Relaxed structures: MnGa2S4

The amount of Zn in MnGa2S4 was varied, by putting it in place of one Ga atom (site 2 of 2) in cells of 35 and 14 atoms. In each cell the atoms and the lattice relaxed.

Zn substituting for Ga (site 2 of 2) in MnGa2S4 (I-4), 10% Zn, spin-polarized, relaxed in PBE (GPAW):
{"group": "I-4", "cell": {"a": 12.173, "c": 10.539}, "sites": [["Ga", "2d", 0, 0.5, 0.75], ["Ga", "8g", 0.0963, 0.2007, 0.2489], ["Ga", "8g", 0.1006, 0.6987, 0.9998], ["Mn", "2c", 0, 0.5, 0.25], ["Mn", "8g", 0.1015, 0.1983, 0.7521], ["S", "8g", 0.0466, 0.3509, 0.6219], ["S", "8g", 0.0493, 0.847, 0.3763], ["S", "8g", 0.0531, 0.8522, 0.8805], ["S", "8g", 0.0539, 0.349, 0.1171], ["S", "8g", 0.2452, 0.2466, 0.3791], ["Zn", "2b", 0, 0, 0.5]]}

Zn substituting for Ga (site 2 of 2) in MnGa2S4 (I-4), 25% Zn, spin-polarized, relaxed in PBE (GPAW):
14
Lattice="-2.6884 -2.7005 5.322 2.6884 2.7005 5.322 -5.364 5.3883 0" pbc="T T T"
Ga -2.682 2.694 0.011
S -1.289 1.35 1.302
S -4.075 4.039 1.302
S 1.376 1.392 4.004
S -6.74 3.997 4.004
S -4.015 1.395 4.054
S -1.349 3.994 4.054
Zn 0 0 5.298
S -1.372 1.387 6.614
S -3.992 4.002 6.614
Ga -2.638 0.02 7.981
Mn -5.356 2.708 7.984
Mn -0.008 2.68 7.984
Ga -2.726 5.368 7.981
